Relaxed structures: GeTiO3

Sheets with different numbers of (0001) layers were taken from layered GeTiO3, stacked as in the bulk. Indices refer to the conventional cell of the ordered crystal (R-3). Each sheet stands free in vacuum, and its atoms and in-plane lattice relaxed.

GeTiO3 (R-3), relaxed in rev-vdW-DF2 (VASP):
{"group": "R-3", "cell": {"a": 5.012, "c": 19.437}, "sites": [["Ge", "6c", 0, 0, 0.3946], ["O", "18f", 0.0003, 0.3422, 0.5548], ["Ti", "6c", 0, 0, 0.1655]]}

GeTiO3 (R-3), relaxed in LDA (SIESTA):
{"group": "R-3", "cell": {"a": 4.964, "c": 18.331}, "sites": [["Ge", "6c", 0, 0, 0.3889], ["O", "18f", 0.0015, 0.6558, 0.5575], ["Ti", "6c", 0, 0, 0.1693]]}

A sheet of GeTiO3 (R-3), 1 layer, relaxed in rev-vdW-DF2 (VASP):
10
Lattice="5.0065 0 0 -2.5032 4.3358 0 0 0 17.1017" pbc="T T F"
Ge 2.503 1.445 6.495
O -0.793 1.45 7.482
O 1.644 2.924 7.482
O -0.851 4.298 7.482
Ti 0 0 8.451
Ti 0 2.891 8.651
O 0.793 1.44 9.62
O -1.653 2.929 9.62
O 0.859 4.303 9.62
Ge 2.503 1.445 10.607

A sheet of GeTiO3 (R-3), 1 layer, relaxed in LDA (SIESTA):
10
Lattice="4.9598 0 0 -2.4799 4.2953 0 0 0 17.1017" pbc="T T F"
Ge 2.48 1.432 6.521
O -0.771 1.435 7.498
O 1.623 2.91 7.498
O -0.852 4.245 7.498
Ti 0 0 8.515
Ti 0 2.864 8.587
O 0.771 1.429 9.604
O -1.628 2.913 9.604
O 0.857 4.249 9.604
Ge 2.48 1.432 10.581

A sheet of GeTiO3 (R-3), 2 layers, relaxed in rev-vdW-DF2 (VASP):
20
Lattice="5.0085 0 0 -2.5042 4.3375 0 0 0 23.5924" pbc="T T F"
Ge 2.504 1.446 6.46
O -0.794 1.45 7.446
O 1.646 2.925 7.446
O -0.852 4.3 7.446
Ti 0 0 8.428
Ti 0 2.892 8.599
O 0.792 1.442 9.583
O -1.651 2.931 9.583
O 0.859 4.302 9.583
Ge 2.504 1.446 10.569
Ge 0 0 13.023
O 1.713 0.003 14.01
O 4.149 1.481 14.01
O 1.651 2.853 14.01
Ti 0 2.892 14.993
Ti 2.504 1.446 15.164
O 0.852 1.483 16.147
O -1.646 2.858 16.147
O 0.794 4.334 16.147
Ge 0 0 17.133

A sheet of GeTiO3 (R-3), 2 layers, relaxed in LDA (SIESTA):
20
Lattice="4.9617 0 0 -2.4809 4.297 0 0 0 23.5924" pbc="T T F"
Ge 2.481 1.432 6.712
O -0.772 1.429 7.688
O 1.63 2.915 7.688
O -0.858 4.251 7.688
Ti 0 2.865 8.703
Ti 0 0 8.776
O 0.768 1.437 9.795
O -1.62 2.913 9.795
O 0.852 4.244 9.795
Ge 2.481 1.432 10.778
Ge 0 0 12.814
O -0.852 1.486 13.798
O 1.62 2.816 13.798
O -0.768 4.292 13.798
Ti 2.481 1.432 14.817
Ti 0 2.865 14.889
O 3.252 0.004 15.905
O 0.858 1.478 15.905
O 3.332 2.815 15.905
Ge 0 0 16.881
